Ca2In3GaB4O14 (R3)

Ca2In3GaB4O14 was built from CaAl2B2O7 (R-3c) by replacing 25% of the Al by Ga in an ordered pattern, then replacing Al by In.

Method
r2SCAN: meta-GGA DFT (VASP), gave the structure
HSE06: hybrid DFT (VASP), at the r2SCAN geometry
PBEsol: plane-wave DFT (Quantum ESPRESSO), relaxed for itself

Computing times, on virtual CPUs of a shared Intel Xeon server
Method | k-points | One run
r2SCAN (VASP) | 5×5×5 | not given
PBEsol (Quantum ESPRESSO) | 5×5×5 | 8.6 min on 16 CPUs
v2-sregTM (VASP) | 5×5×5 | not given
HSE06 (VASP) | 3×3×3 | not given
One run is the wall time to compute the 24-atom cell from scratch, at fixed geometry with those k-points, plus any analysis of its bands, orbitals and charges, which differs between methods. Semilocal runs correct the energies, forces and stresses of HSE06 (VASP) for a coarse k-mesh, and a single run's time leaves them out.

The HSE06 k-mesh is coarse, which can put its gap about 0.05 eV off.

Structure
data_Ca2In3GaB4O14
_symmetry_space_group_name_H-M 'R3'
_symmetry_Int_Tables_number 146
_cell_length_a 5.014
_cell_length_b 5.014
_cell_length_c 50.833
_cell_angle_alpha 90
_cell_angle_beta 90
_cell_angle_gamma 120
loop_
_atom_site_label
_atom_site_fract_x
_atom_site_fract_y
_atom_site_fract_z
B1 0 0 0.6398
B2 0 0 0.3648
B3 0 0 0.8613
B4 0 0 0.1355
O1 0 0 0.7463
O2 0 0 0.2508
O3 0.3959 0.0559 0.1943
O4 0.27 0.2781 0.1359
O5 0.0534 0.3981 0.3068
O6 0.0424 0.6326 0.0304
Ga1 0 0 0.7119
In1 0 0 0.2891
In2 0 0 0.7846
In3 0 0 0.2125
Ca1 0 0 0.4985
Ca2 0 0 0.0031

Properties
Property | Method and value
Band gap (eV) | r2SCAN gives 3.29, HSE06 gives 4.44, PBEsol gives 2.78
Formation energy (eV/atom) | r2SCAN gives −2.416, PBEsol gives −2.257
Volume per atom (Å³) | r2SCAN gives 15.37, PBEsol gives 15.18
Harmonic-mean electron mass (m_e) | r2SCAN gives 0.664

In r2SCAN the gap is direct; the valence edge is mainly O p; the conduction edge is mainly In s and O s.

Stability
At 0 K, the machine-learned potential SevenNet-0 finds it unstable, with imaginary vibration at the zone centre (down to 53i cm⁻¹).